Relaxed structures from a DFT study of interstitial B in Si (Fd-3m)

They can include metastable forms, forms that only their symmetry keeps from distorting, and reference structures, such as a clean host or a free molecule. Many lattices were held, and may come from another functional.

A supercell with the defect (1 B and 64 Si atoms, charge +1), relaxed in r2SCAN:
65
Lattice="0 0 10.8796 0 -10.8796 0 10.8796 0 0" pbc="T T T"
Si 6.161 -10.198 0.638
Si 8.838 -7.521 0.638
Si 0.677 -10.171 0.676
Si 3.409 -7.478 0.681
Si 0.679 -4.764 0.693
Si 6.118 -4.769 0.681
Si 3.404 -2.038 0.693
Si 8.812 -2.037 0.675
Si 4.786 -8.842 2.013
Si 10.2 -8.825 2.04
Si 2.045 -6.119 2.04
Si 7.482 -6.146 2.013
Si 4.759 -3.405 2.04
Si 10.2 -3.39 2.033
Si 2.03 -0.681 2.033
Si 7.465 -0.681 2.04
Si 3.413 -10.198 3.386
Si 8.837 -10.197 3.382
Si 0.679 -7.466 3.395
Si 6.118 -7.478 3.39
Si 3.401 -4.761 3.398
Si 8.838 -4.773 3.386
Si 0.683 -2.043 3.396
Si 6.106 -2.038 3.395
Si 2.06 -8.804 4.739
Si 7.479 -8.839 4.742
Si 7.444 -3.42 4.739
Si 10.196 -0.677 4.737
Si 4.759 -6.119 4.754
Si 10.2 -6.126 4.769
Si 2.042 -3.402 4.757
Si 4.766 -0.681 4.769
Si 0.675 -10.168 6.124
Si 6.124 -10.171 6.122
Si 3.404 -7.466 6.121
Si 8.812 -7.484 6.122
Si 0.683 -4.763 6.116
Si 6.106 -4.764 6.12
Si 3.403 -2.043 6.116
Si 8.808 -2.034 6.124
Si 4.759 -8.825 7.478
Si 2.03 -6.126 7.478
Si 7.465 -6.119 7.478
Si 4.766 -3.39 7.478
Si 10.196 -3.421 7.482
Si 2.062 -0.676 7.482
Si 10.09 -8.829 7.589
Si 7.469 -0.57 7.589
Si 9.975 -0.455 7.703
Si 3.417 -10.197 8.841
Si 6.161 -7.521 8.84
Si 3.413 -4.773 8.841
Si 8.837 -4.776 8.841
B 8.81 -10.17 8.869
Si 0.678 -7.483 8.867
Si 0.675 -2.034 8.87
Si 6.124 -2.037 8.867
Si 7.6 -8.96 10.079
Si 2.057 -8.838 10.2
Si 4.786 -6.146 10.196
Si 10.2 -6.119 10.213
Si 2.06 -3.42 10.235
Si 7.479 -3.416 10.2
Si 4.759 -0.68 10.213
Si 10.089 -0.57 10.21

A supercell with the defect (1 B and 216 Si atoms, charge +1), relaxed in r2SCAN:
217
Lattice="0 0 16.3194 0 -16.3194 0 16.3194 0 0" pbc="T T T"
Si 11.602 -15.64 0.638
Si 14.281 -12.961 0.638
Si 0.673 -15.61 0.677
Si 6.123 -15.637 0.682
Si 3.406 -12.912 0.687
Si 8.847 -12.922 0.677
Si 0.682 -10.195 0.687
Si 6.123 -10.2 0.68
Si 11.562 -10.207 0.677
Si 3.4 -7.48 0.681
Si 8.84 -7.483 0.68
Si 14.278 -7.483 0.682
Si 0.675 -4.77 0.693
Si 6.121 -4.76 0.681
Si 11.553 -4.766 0.687
Si 3.41 -2.035 0.693
Si 8.835 -2.042 0.687
Si 14.251 -2.032 0.677
Si 4.761 -14.279 2.042
Si 10.228 -14.281 2.012
Si 15.636 -14.265 2.048
Si 2.041 -11.555 2.044
Si 7.484 -11.561 2.038
Si 12.922 -11.587 2.012
Si 4.762 -8.839 2.04
Si 10.201 -8.844 2.038
Si 15.637 -8.839 2.043
Si 2.041 -6.125 2.047
Si 7.479 -6.122 2.04
Si 12.919 -6.121 2.041
Si 4.765 -3.4 2.048
Si 10.196 -3.401 2.044
Si 15.642 -3.384 2.03
Si 2.024 -0.682 2.03
Si 7.479 -0.678 2.044
Si 12.906 -0.676 2.048
Si 3.391 -15.637 3.392
Si 8.857 -15.638 3.383
Si 14.28 -15.639 3.398
Si 0.682 -12.912 3.405
Si 6.123 -12.919 3.399
Si 11.562 -12.922 3.392
Si 3.403 -10.197 3.402
Si 8.84 -10.2 3.399
Si 14.278 -10.217 3.383
Si 0.679 -7.481 3.404
Si 6.12 -7.48 3.401
Si 11.559 -7.483 3.399
Si 3.4 -4.76 3.403
Si 8.838 -4.762 3.402
Si 14.277 -4.751 3.392
Si 0.677 -2.037 3.402
Si 6.122 -2.038 3.404
Si 11.553 -2.042 3.405
Si 2.039 -14.277 4.76
Si 7.489 -14.28 4.751
Si 12.919 -14.279 4.758
Si 4.762 -11.559 4.76
Si 10.201 -11.561 4.755
Si 15.637 -11.556 4.76
Si 2.04 -8.838 4.762
Si 7.48 -8.84 4.76
Si 12.92 -8.849 4.75
Si 4.76 -6.119 4.762
Si 10.199 -6.122 4.76
Si 15.637 -6.115 4.757
Si 2.038 -3.398 4.761
Si 7.478 -3.4 4.762
Si 12.917 -3.399 4.759
Si 4.755 -0.677 4.757
Si 10.196 -0.678 4.76
Si 15.637 -0.677 4.761
Si 0.68 -15.637 6.118
Si 6.124 -15.638 6.116
Si 11.557 -15.638 6.117
Si 3.4 -12.918 6.119
Si 8.84 -12.919 6.116
Si 14.278 -12.917 6.117
Si 0.679 -10.195 6.118
Si 6.12 -10.199 6.12
Si 11.559 -10.2 6.116
Si 3.4 -7.479 6.12
Si 8.839 -7.48 6.119
Si 14.278 -7.483 6.116
Si 0.678 -4.76 6.12
Si 6.119 -4.76 6.12
Si 11.559 -4.76 6.119
Si 3.4 -2.038 6.12
Si 8.836 -2.038 6.118
Si 14.278 -2.04 6.118
Si 4.759 -14.277 7.481
Si 10.198 -14.279 7.478
Si 15.641 -14.274 7.474
Si 2.041 -11.552 7.475
Si 7.479 -11.559 7.478
Si 12.919 -11.558 7.478
Si 4.76 -8.838 7.48
Si 10.199 -8.839 7.478
Si 15.637 -8.842 7.484
Si 2.038 -6.119 7.48
Si 7.478 -6.119 7.48
Si 12.917 -6.119 7.481
Si 4.76 -3.398 7.48
Si 10.192 -3.4 7.475
Si 15.634 -3.399 7.479
Si 2.039 -0.675 7.479
Si 7.483 -0.677 7.484
Si 12.914 -0.681 7.474
Si 3.396 -15.639 8.844
Si 8.848 -15.637 8.848
Si 14.273 -15.633 8.824
Si 0.675 -12.907 8.83
Si 6.12 -12.918 8.839
Si 11.553 -12.913 8.834
Si 3.4 -10.197 8.84
Si 8.838 -10.197 8.837
Si 14.277 -10.208 8.848
Si 0.678 -7.479 8.839
Si 6.119 -7.479 8.84
Si 11.559 -7.48 8.839
Si 3.401 -4.761 8.838
Si 8.837 -4.76 8.84
Si 14.28 -4.756 8.844
Si 0.685 -2.045 8.831
Si 6.12 -2.038 8.84
Si 11.547 -2.035 8.83
Si 7.48 -14.277 10.2
Si 12.915 -14.274 10.187
Si 2.051 -14.235 10.188
Si 4.765 -11.552 10.199
Si 10.196 -11.555 10.199
Si 15.642 -11.569 10.215
Si 2.038 -8.838 10.201
Si 7.478 -8.838 10.2
Si 12.917 -8.84 10.2
Si 4.76 -6.119 10.201
Si 10.192 -6.125 10.199
Si 15.634 -6.121 10.2
Si 2.041 -3.401 10.199
Si 7.478 -3.398 10.201
Si 12.876 -3.411 10.188
Si 4.761 -0.675 10.2
Si 10.209 -0.682 10.215
Si 15.635 -0.675 10.176
Si 0.669 -15.605 11.57
Si 6.122 -15.637 11.56
Si 11.562 -15.61 11.567
Si 3.41 -12.907 11.564
Si 8.835 -12.913 11.557
Si 14.251 -12.922 11.567
Si 0.677 -10.198 11.562
Si 6.122 -10.195 11.561
Si 11.553 -10.195 11.557
Si 3.4 -7.479 11.561
Si 8.836 -7.481 11.561
Si 14.278 -7.482 11.56
Si 0.685 -4.768 11.554
Si 6.12 -4.76 11.561
Si 11.547 -4.77 11.564
Si 3.408 -2.045 11.554
Si 8.838 -2.037 11.562
Si 14.245 -2.029 11.57
Si 4.766 -14.274 12.918
Si 10.192 -14.265 12.923
Si 2.024 -11.569 12.917
Si 7.479 -11.556 12.922
Si 12.906 -11.551 12.923
Si 4.755 -8.842 12.922
Si 10.196 -8.839 12.922
Si 15.637 -8.838 12.922
Si 2.039 -6.121 12.925
Si 7.483 -6.115 12.922
Si 12.914 -6.125 12.918
Si 4.761 -3.399 12.925
Si 10.209 -3.384 12.917
Si 15.635 -3.423 12.924
Si 2.064 -0.675 12.924
Si 7.479 -0.677 12.922
Si 15.524 -14.269 13.035
Si 12.909 -0.564 13.035
Si 15.418 -0.459 13.141
Si 3.415 -15.633 14.286
Si 8.841 -15.639 14.279
B 14.25 -15.61 14.309
Si 11.602 -12.962 14.278
Si 0.673 -12.922 14.308
Si 6.123 -12.917 14.281
Si 3.391 -10.208 14.282
Si 8.857 -10.217 14.281
Si 14.28 -10.201 14.279
Si 0.68 -7.482 14.281
Si 6.123 -7.483 14.281
Si 11.557 -7.483 14.281
Si 3.396 -4.756 14.279
Si 8.848 -4.751 14.282
Si 14.273 -4.775 14.286
Si 0.669 -2.029 14.314
Si 6.122 -2.04 14.281
Si 11.562 -2.032 14.308
Si 13.041 -14.401 15.518
Si 2.052 -14.274 15.644
Si 7.482 -14.279 15.64
Si 4.761 -11.558 15.64
Si 10.228 -11.587 15.637
Si 2.039 -8.84 15.642
Si 7.489 -8.849 15.639
Si 12.919 -8.842 15.64
Si 4.759 -6.119 15.642
Si 10.198 -6.121 15.64
Si 15.641 -6.125 15.644
Si 7.48 -3.399 15.642
Si 12.915 -3.412 15.644
Si 4.766 -0.681 15.645
Si 15.524 -0.564 15.65
Si 15.636 -11.551 15.653
Si 2.051 -3.411 15.683
Si 10.192 -0.676 15.653

A supercell with the defect (1 B and 64 Si atoms, charge +1), relaxed in HSE06 with r2SCAN's correction to the forces for the k-mesh:
65
Lattice="0 0 10.8634 0 -10.8634 0 10.8634 0 0" pbc="T T T"
Si 6.153 -10.18 0.637
Si 8.823 -7.51 0.637
Si 0.676 -10.154 0.676
Si 3.403 -7.465 0.682
Si 0.675 -4.756 0.695
Si 6.108 -4.761 0.682
Si 3.398 -2.032 0.695
Si 8.796 -2.033 0.676
Si 4.777 -8.826 2.013
Si 10.182 -8.808 2.041
Si 2.039 -6.106 2.041
Si 7.468 -6.135 2.012
Si 4.749 -3.397 2.041
Si 10.182 -3.38 2.035
Si 2.023 -0.676 2.035
Si 7.451 -0.676 2.041
Si 3.407 -10.18 3.382
Si 8.824 -10.182 3.379
Si 0.675 -7.452 3.391
Si 6.108 -7.465 3.386
Si 3.394 -4.752 3.395
Si 8.823 -4.765 3.382
Si 0.68 -2.038 3.394
Si 6.094 -2.032 3.391
Si 2.056 -8.784 4.734
Si 7.465 -8.823 4.738
Si 7.426 -3.413 4.734
Si 10.178 -0.672 4.738
Si 4.749 -6.106 4.75
Si 10.181 -6.112 4.767
Si 2.036 -3.393 4.754
Si 4.754 -0.675 4.767
Si 6.113 -10.154 6.114
Si 0.678 -10.145 6.112
Si 3.398 -7.452 6.115
Si 8.796 -7.471 6.114
Si 0.68 -4.753 6.109
Si 6.095 -4.756 6.115
Si 3.395 -2.038 6.109
Si 8.788 -2.035 6.112
Si 4.749 -8.808 7.471
Si 2.023 -6.112 7.471
Si 7.451 -6.106 7.471
Si 4.755 -3.38 7.472
Si 10.178 -3.409 7.475
Si 2.052 -0.672 7.475
Si 10.07 -8.81 7.584
Si 7.453 -0.563 7.584
Si 9.956 -0.45 7.697
Si 3.41 -10.181 8.829
Si 6.153 -7.51 8.83
Si 3.407 -4.765 8.83
Si 8.824 -4.768 8.829
B 8.794 -10.152 8.859
Si 0.676 -7.47 8.857
Si 0.678 -2.035 8.865
Si 6.113 -2.033 8.857
Si 7.588 -8.945 10.066
Si 2.051 -8.822 10.188
Si 4.777 -6.134 10.184
Si 10.182 -6.106 10.202
Si 2.056 -3.413 10.226
Si 7.465 -3.409 10.188
Si 4.749 -0.675 10.202
Si 10.069 -0.563 10.2

A supercell with the defect (1 B and 64 Si atoms, charge +1), relaxed in PBEsol with r2SCAN's correction to the forces for the k-mesh:
65
Lattice="0 0 10.8716 0 -10.8716 0 10.8716 0 0" pbc="T T T"
Si 6.163 -10.185 0.632
Si 8.827 -7.521 0.632
Si 0.672 -10.163 0.674
Si 3.406 -7.47 0.683
Si 0.673 -4.759 0.699
Si 6.112 -4.764 0.683
Si 3.401 -2.032 0.7
Si 8.805 -2.03 0.674
Si 4.784 -8.833 2.011
Si 10.189 -8.814 2.042
Si 2.042 -6.111 2.042
Si 7.474 -6.142 2.011
Si 4.752 -3.4 2.042
Si 10.188 -3.379 2.037
Si 2.02 -0.675 2.037
Si 7.456 -0.676 2.042
Si 3.412 -10.189 3.383
Si 8.83 -10.188 3.383
Si 0.673 -7.454 3.394
Si 6.112 -7.47 3.389
Si 3.396 -4.754 3.399
Si 8.831 -4.77 3.383
Si 0.678 -2.037 3.402
Si 6.095 -2.032 3.394
Si 2.063 -8.784 4.732
Si 7.47 -8.828 4.743
Si 7.425 -3.421 4.732
Si 10.182 -0.669 4.749
Si 4.752 -6.111 4.753
Si 10.188 -6.116 4.775
Si 2.037 -3.395 4.758
Si 4.758 -0.675 4.775
Si 6.12 -10.164 6.123
Si 0.675 -10.133 6.12
Si 3.401 -7.454 6.121
Si 8.805 -7.479 6.123
Si 0.678 -4.751 6.116
Si 6.095 -4.76 6.121
Si 3.393 -2.037 6.117
Si 8.775 -2.033 6.12
Si 4.753 -8.814 7.478
Si 2.02 -6.116 7.478
Si 7.456 -6.111 7.478
Si 4.758 -3.379 7.478
Si 10.182 -3.404 7.484
Si 2.046 -0.669 7.484
Si 10.061 -8.828 7.606
Si 7.47 -0.547 7.606
Si 10.009 -0.495 7.658
Si 3.412 -10.188 8.837
B 8.821 -10.18 8.845
Si 6.163 -7.521 8.84
Si 3.412 -4.77 8.835
Si 8.83 -4.771 8.836
Si 0.672 -7.479 8.861
Si 0.675 -2.033 8.891
Si 6.12 -2.03 8.861
Si 7.61 -8.968 10.056
Si 2.052 -8.828 10.197
Si 4.784 -6.142 10.192
Si 10.189 -6.111 10.211
Si 2.063 -3.421 10.241
Si 7.47 -3.41 10.196
Si 4.753 -0.675 10.211
Si 10.06 -0.547 10.196
